Relaxed structures: In4Al2AsPSb4

Hydrostatic pressure was applied to In4Al2AsPSb4. The atoms and the lattice relaxed at each pressure.

In4Al2AsPSb4 (C2), relaxed in LDA (SIESTA):
{"group": "C2", "cell": {"a": 6.182, "b": 18.478, "c": 6.182, "beta": 90.41}, "sites": [["Al", "4c", 0.2437, 0.5926, 0.2428], ["As", "2b", 0, 0.1581, 0.5], ["In", "4c", 0.2468, 0.737, 0.7554], ["In", "4c", 0.2494, 0.9201, 0.2536], ["P", "2a", 0, 0.659, 0], ["Sb", "2a", 0, 0.0119, 0], ["Sb", "2a", 0, 0.3301, 0], ["Sb", "2b", 0, 0.5131, 0.5], ["Sb", "2b", 0, 0.8283, 0.5]]}

In4Al2AsPSb4 (C2), at 1 GPa, relaxed in HSE06 (our DFT code):
{"group": "C2", "cell": {"a": 6.185, "b": 18.579, "c": 6.186, "beta": 90.51}, "sites": [["Al", "4c", 0.2437, 0.0927, 0.743], ["As", "2a", 0, 0.6582, 0], ["In", "4c", 0.2466, 0.2367, 0.2554], ["In", "4c", 0.2494, 0.4201, 0.7535], ["P", "2b", 0, 0.1588, 0.5], ["Sb", "2a", 0, 0.0134, 0], ["Sb", "2a", 0, 0.3283, 0], ["Sb", "2b", 0, 0.5124, 0.5], ["Sb", "2b", 0, 0.83, 0.5]]}

In4Al2AsPSb4 (C2), at 1 GPa, relaxed in PBEsol (our DFT code):
{"group": "C2", "cell": {"a": 6.17, "b": 18.456, "c": 6.171, "beta": 90.47}, "sites": [["Al", "4c", 0.2435, 0.093, 0.7426], ["As", "2a", 0, 0.6578, 0], ["In", "4c", 0.2471, 0.2364, 0.2556], ["In", "4c", 0.2492, 0.4202, 0.754], ["P", "2b", 0, 0.1589, 0.5], ["Sb", "2a", 0, 0.0136, 0], ["Sb", "2a", 0, 0.328, 0], ["Sb", "2b", 0, 0.5124, 0.5], ["Sb", "2b", 0, 0.8301, 0.5]]}

In4Al2AsPSb4 (C2), at 1 GPa, relaxed in r2SCAN (our DFT code):
{"group": "C2", "cell": {"a": 6.192, "b": 18.59, "c": 6.192, "beta": 90.52}, "sites": [["Al", "4c", 0.2439, 0.5928, 0.2431], ["As", "2b", 0, 0.158, 0.5], ["In", "4c", 0.2468, 0.7366, 0.7554], ["In", "4c", 0.2494, 0.9202, 0.2535], ["P", "2a", 0, 0.6586, 0], ["Sb", "2a", 0, 0.0126, 0], ["Sb", "2a", 0, 0.3299, 0], ["Sb", "2b", 0, 0.5136, 0.5], ["Sb", "2b", 0, 0.8283, 0.5]]}

In4Al2AsPSb4 (C2), at 1 GPa, relaxed in LDA (SIESTA):
{"group": "C2", "cell": {"a": 6.148, "b": 18.36, "c": 6.148, "beta": 90.42}, "sites": [["Al", "4c", 0.2437, 0.5927, 0.2428], ["As", "2b", 0, 0.158, 0.5], ["In", "4c", 0.2469, 0.7368, 0.7556], ["In", "4c", 0.2493, 0.9202, 0.2538], ["P", "2a", 0, 0.6589, 0], ["Sb", "2a", 0, 0.012, 0], ["Sb", "2a", 0, 0.3301, 0], ["Sb", "2b", 0, 0.5133, 0.5], ["Sb", "2b", 0, 0.8281, 0.5]]}

In4Al2AsPSb4 (C2), at 2 GPa, relaxed in HSE06 (our DFT code):
{"group": "C2", "cell": {"a": 6.152, "b": 18.469, "c": 6.153, "beta": 90.52}, "sites": [["Al", "4c", 0.2438, 0.5928, 0.243], ["As", "2b", 0, 0.158, 0.5], ["In", "4c", 0.2468, 0.7366, 0.7555], ["In", "4c", 0.2494, 0.9202, 0.2536], ["P", "2a", 0, 0.6588, 0], ["Sb", "2a", 0, 0.0125, 0], ["Sb", "2a", 0, 0.33, 0], ["Sb", "2b", 0, 0.5136, 0.5], ["Sb", "2b", 0, 0.8282, 0.5]]}

In4Al2AsPSb4 (C2), at 2 GPa, relaxed in PBEsol (our DFT code):
{"group": "C2", "cell": {"a": 6.137, "b": 18.341, "c": 6.138, "beta": 90.49}, "sites": [["Al", "4c", 0.2434, 0.5931, 0.2425], ["As", "2b", 0, 0.1576, 0.5], ["In", "4c", 0.2474, 0.7363, 0.7557], ["In", "4c", 0.249, 0.9202, 0.2542], ["P", "2a", 0, 0.6589, 0], ["Sb", "2a", 0, 0.0126, 0], ["Sb", "2a", 0, 0.3302, 0], ["Sb", "2b", 0, 0.5138, 0.5], ["Sb", "2b", 0, 0.8278, 0.5]]}

In4Al2AsPSb4 (C2), at 2 GPa, relaxed in r2SCAN (our DFT code):
{"group": "C2", "cell": {"a": 6.159, "b": 18.479, "c": 6.16, "beta": 90.53}, "sites": [["Al", "4c", 0.2439, 0.0929, 0.7431], ["As", "2a", 0, 0.6579, 0], ["In", "4c", 0.2469, 0.2364, 0.2555], ["In", "4c", 0.2493, 0.4202, 0.7536], ["P", "2b", 0, 0.1585, 0.5], ["Sb", "2a", 0, 0.0138, 0], ["Sb", "2a", 0, 0.3282, 0], ["Sb", "2b", 0, 0.5127, 0.5], ["Sb", "2b", 0, 0.83, 0.5]]}

In4Al2AsPSb4 (C2), at 2 GPa, relaxed in LDA (SIESTA):
{"group": "C2", "cell": {"a": 6.117, "b": 18.251, "c": 6.117, "beta": 90.44}, "sites": [["Al", "4c", 0.2437, 0.0929, 0.7427], ["As", "2a", 0, 0.6578, 0], ["In", "4c", 0.2471, 0.2367, 0.2557], ["In", "4c", 0.2492, 0.4202, 0.754], ["P", "2b", 0, 0.1589, 0.5], ["Sb", "2a", 0, 0.0134, 0], ["Sb", "2a", 0, 0.328, 0], ["Sb", "2b", 0, 0.5122, 0.5], ["Sb", "2b", 0, 0.8302, 0.5]]}

In4Al2AsPSb4 (C2), at 3 GPa, relaxed in HSE06 (our DFT code):
{"group": "C2", "cell": {"a": 6.122, "b": 18.367, "c": 6.122, "beta": 90.53}, "sites": [["Al", "4c", 0.2438, 0.5929, 0.243], ["As", "2b", 0, 0.1579, 0.5], ["In", "4c", 0.2469, 0.7364, 0.7556], ["In", "4c", 0.2493, 0.9202, 0.2538], ["P", "2a", 0, 0.6587, 0], ["Sb", "2a", 0, 0.0126, 0], ["Sb", "2a", 0, 0.3301, 0], ["Sb", "2b", 0, 0.5137, 0.5], ["Sb", "2b", 0, 0.8281, 0.5]]}

In4Al2AsPSb4 (C2), at 3 GPa, relaxed in PBEsol (our DFT code):
{"group": "C2", "cell": {"a": 6.107, "b": 18.23, "c": 6.108, "beta": 90.5}, "sites": [["Al", "4c", 0.2434, 0.5932, 0.2425], ["As", "2b", 0, 0.1574, 0.5], ["In", "4c", 0.2477, 0.7361, 0.7559], ["In", "4c", 0.2487, 0.9202, 0.2544], ["P", "2a", 0, 0.6588, 0], ["Sb", "2a", 0, 0.0127, 0], ["Sb", "2a", 0, 0.3303, 0], ["Sb", "2b", 0, 0.5139, 0.5], ["Sb", "2b", 0, 0.8277, 0.5]]}

In4Al2AsPSb4 (C2), at 3 GPa, relaxed in r2SCAN (our DFT code):
{"group": "C2", "cell": {"a": 6.128, "b": 18.377, "c": 6.129, "beta": 90.54}, "sites": [["Al", "4c", 0.2439, 0.093, 0.7431], ["As", "2a", 0, 0.6577, 0], ["In", "4c", 0.247, 0.2363, 0.2556], ["In", "4c", 0.2492, 0.4202, 0.7538], ["P", "2b", 0, 0.1585, 0.5], ["Sb", "2a", 0, 0.0139, 0], ["Sb", "2a", 0, 0.3281, 0], ["Sb", "2b", 0, 0.5128, 0.5], ["Sb", "2b", 0, 0.83, 0.5]]}

In4Al2AsPSb4 (C2), at 3 GPa, relaxed in LDA (SIESTA):
{"group": "C2", "cell": {"a": 6.088, "b": 18.148, "c": 6.088, "beta": 90.44}, "sites": [["Al", "4c", 0.2437, 0.593, 0.2427], ["As", "2b", 0, 0.1576, 0.5], ["In", "4c", 0.2473, 0.7365, 0.7558], ["In", "4c", 0.249, 0.9202, 0.2542], ["P", "2a", 0, 0.6588, 0], ["Sb", "2a", 0, 0.0123, 0], ["Sb", "2a", 0, 0.3303, 0], ["Sb", "2b", 0, 0.5136, 0.5], ["Sb", "2b", 0, 0.8279, 0.5]]}
